Relaxed structures: MgZnO2

The Mg and Zn atoms of MgZnO2 were arranged in different patterns on the sites that they share. All patterns used one cell of 12 atoms with 6 of these sites, and the atoms and the lattice relaxed.

MgZnO2 (Cm), Cm order with 56% unlike pairs, relaxed in PBE (VASP):
{"group": "Cm", "cell": {"a": 11.876, "b": 3.302, "c": 7.747, "beta": 104.11}, "sites": [["Mg", "2a", 0.221, 0, 0.4479], ["Mg", "2a", 0.2766, 0, 0.0569], ["Mg", "2a", 0.3897, 0.5, 0.7808], ["O", "2a", 0.0162, 0, 0.6514], ["O", "2a", 0.0727, 0, 0.2613], ["O", "2a", 0.185, 0.5, 0.9847], ["O", "2a", 0.2411, 0.5, 0.5942], ["O", "2a", 0.3466, 0, 0.3171], ["O", "2a", 0.4022, 0, 0.9265], ["Zn", "2a", 0.0535, 0.5, 0.1085], ["Zn", "2a", 0.1129, 0.5, 0.722], ["Zn", "2a", 0.4429, 0.5, 0.3882]]}

MgZnO2 (Cm), Cm order with 50% unlike pairs, relaxed in PBE (VASP):
{"group": "Cm", "cell": {"a": 11.912, "b": 3.302, "c": 7.718, "beta": 103.97}, "sites": [["Mg", "2a", 0.2192, 0, 0.4447], ["Mg", "2a", 0.2725, 0, 0.055], ["Mg", "2a", 0.4389, 0.5, 0.3859], ["O", "2a", 0.0149, 0, 0.6459], ["O", "2a", 0.0688, 0, 0.2633], ["O", "2a", 0.1813, 0.5, 0.9843], ["O", "2a", 0.2375, 0.5, 0.5904], ["O", "2a", 0.3456, 0, 0.3155], ["O", "2a", 0.4002, 0, 0.9284], ["Zn", "2a", 0.0518, 0.5, 0.1103], ["Zn", "2a", 0.11, 0.5, 0.7225], ["Zn", "2a", 0.3876, 0.5, 0.7774]]}

MgZnO2 (Cm), Cm order with 44% unlike pairs, relaxed in PBE (VASP):
{"group": "Cm", "cell": {"a": 11.918, "b": 3.301, "c": 7.719, "beta": 104.02}, "sites": [["Mg", "2a", 0.0509, 0.5, 0.1097], ["Mg", "2a", 0.2732, 0, 0.0531], ["Mg", "2a", 0.3848, 0.5, 0.7789], ["O", "2a", 0.012, 0, 0.6523], ["O", "2a", 0.0701, 0, 0.2557], ["O", "2a", 0.1804, 0.5, 0.9858], ["O", "2a", 0.2363, 0.5, 0.594], ["O", "2a", 0.3484, 0, 0.3131], ["O", "2a", 0.401, 0, 0.9272], ["Zn", "2a", 0.108, 0.5, 0.7221], ["Zn", "2a", 0.2195, 0, 0.4423], ["Zn", "2a", 0.4437, 0.5, 0.3892]]}
